Relaxed structures: Sr2Cu4GeP3

One point defect at a time was put into Sr2Cu4GeP3: P vacancy (5-fold site); Cu vacancy (site 2 of 3). The perfect cell has 40 atoms. Its lattice was held, and the atoms relaxed.

A neutral P vacancy (5-fold site) in Sr2Cu4GeP3 (P-4m2), 40-atom cell, relaxed in r2SCAN:
39
Lattice="8.2782 0 0 0 -8.2782 0 -4.1391 4.1391 -9.9707" pbc="T T T"
Cu 4.139 -4.131 -9.966
Cu -2.08 -2.07 -9.963
Cu 2.08 -2.07 -9.963
Cu 4.139 -0.008 -9.966
Cu 0 -3.812 -9.825
Cu 0 -0.327 -9.825
Cu -2.4 2.07 -9.819
Cu 2.4 2.07 -9.819
P -2.045 -4.158 -8.71
P 2.045 -4.158 -8.71
P -2.045 0.019 -8.71
P 2.045 0.019 -8.71
Sr 4.139 -2.07 -7.565
Sr 0 2.07 -7.64
Sr 0 -2.07 -7.431
Sr 4.139 2.07 -7.418
Cu -2.05 -4.159 -6.332
Cu 2.05 -4.159 -6.332
Cu -2.05 0.02 -6.332
Cu 2.05 0.02 -6.332
Ge -2.01 -6.209 -4.972
Ge 2.01 -6.209 -4.972
P 0 -4.177 -4.976
P 4.139 -4.169 -5.029
Ge -2.03 -2.07 -5.007
Ge 2.03 -2.07 -5.007
P 0 0.038 -4.976
P 4.139 0.03 -5.029
Cu 4.139 -2.07 -3.989
Cu 4.139 -6.209 -3.723
Cu 0 -2.07 -3.691
Cu 0 -6.209 -3.601
Sr 2.078 -4.134 -2.405
Sr 6.2 -4.134 -2.405
Sr 2.078 -0.005 -2.405
Sr 6.2 -0.005 -2.405
P 4.139 -6.209 -1.396
P 0 -2.07 -1.372
P 0 -6.209 -1.285

A neutral P vacancy (5-fold site) in Sr2Cu4GeP3 (P-4m2), 40-atom cell, relaxed in PBEsol:
39
Lattice="8.1944 0 0 0 -8.1944 0 -4.0972 4.0972 -9.8744" pbc="T T T"
Cu 4.097 -4.095 -9.87
Cu -2.054 -2.049 -9.869
Cu 2.054 -2.049 -9.869
Cu 4.097 -0.002 -9.87
Cu 0 -3.85 -9.754
Cu 0 -0.247 -9.754
Cu -2.302 2.049 -9.75
Cu 2.302 2.049 -9.75
P -2.03 -4.112 -8.624
P 2.03 -4.112 -8.624
P -2.03 0.015 -8.624
P 2.03 0.015 -8.624
Sr 4.097 -2.049 -7.489
Sr 0 2.049 -7.547
Sr 0 -2.049 -7.394
Sr 4.097 2.049 -7.377
Cu -2.033 -4.113 -6.281
Cu 2.033 -4.113 -6.281
Cu -2.033 0.016 -6.281
Cu 2.033 0.016 -6.281
P 4.097 -4.127 -4.976
Ge -2.009 -2.049 -4.96
Ge 2.009 -2.049 -4.96
P 4.097 0.03 -4.976
Ge -2.002 -6.146 -4.925
Ge 2.002 -6.146 -4.925
P 0 -4.125 -4.927
P 0 0.028 -4.927
Cu 4.097 -2.049 -3.893
Cu 4.097 -6.146 -3.66
Cu 0 -6.146 -3.559
Cu 0 -2.049 -3.63
Sr 2.063 -4.087 -2.383
Sr 6.132 -4.087 -2.383
Sr 2.063 -0.01 -2.383
Sr 6.132 -0.01 -2.383
P 4.097 -6.146 -1.352
P 0 -6.146 -1.263
P 0 -2.049 -1.333

A neutral Cu vacancy (site 2 of 3) in Sr2Cu4GeP3 (P-4m2), 40-atom cell, relaxed in r2SCAN:
{"group": "I-4m2", "cell": {"a": 8.278, "c": 19.941}, "sites": [["Cu", "2b", 0, 0, 0.5], ["Cu", "4f", 0, 0.5, 0.0015], ["Cu", "8g", 0.2483, 0.2483, 0], ["Cu", "8i", 0, 0.2513, 0.1831], ["Cu", "8i", 0, 0.2519, 0.6826], ["Ge", "2c", 0, 0.5, 0.25], ["Ge", "2d", 0, 0.5, 0.75], ["Ge", "4e", 0, 0, 0.2495], ["P", "8h", 0.2486, 0.2514, 0.75], ["P", "8i", 0, 0.2499, 0.5641], ["P", "8i", 0, 0.2575, 0.0642], ["Sr", "8i", 0, 0.2436, 0.8837], ["Sr", "8i", 0, 0.2496, 0.3789]]}

A neutral Cu vacancy (site 2 of 3) in Sr2Cu4GeP3 (P-4m2), 40-atom cell, relaxed in PBEsol:
{"group": "I-4m2", "cell": {"a": 8.194, "c": 19.749}, "sites": [["Cu", "2b", 0, 0, 0.5], ["Cu", "4f", 0, 0.5, 0.001], ["Cu", "8g", 0.2487, 0.2487, 0], ["Cu", "8i", 0, 0.2511, 0.1823], ["Cu", "8i", 0, 0.2516, 0.6821], ["Ge", "2c", 0, 0.5, 0.25], ["Ge", "2d", 0, 0.5, 0.75], ["Ge", "4e", 0, 0, 0.2496], ["P", "8h", 0.2488, 0.2512, 0.75], ["P", "8i", 0, 0.25, 0.5639], ["P", "8i", 0, 0.256, 0.0636], ["Sr", "8i", 0, 0.2442, 0.8833], ["Sr", "8i", 0, 0.2499, 0.3789]]}
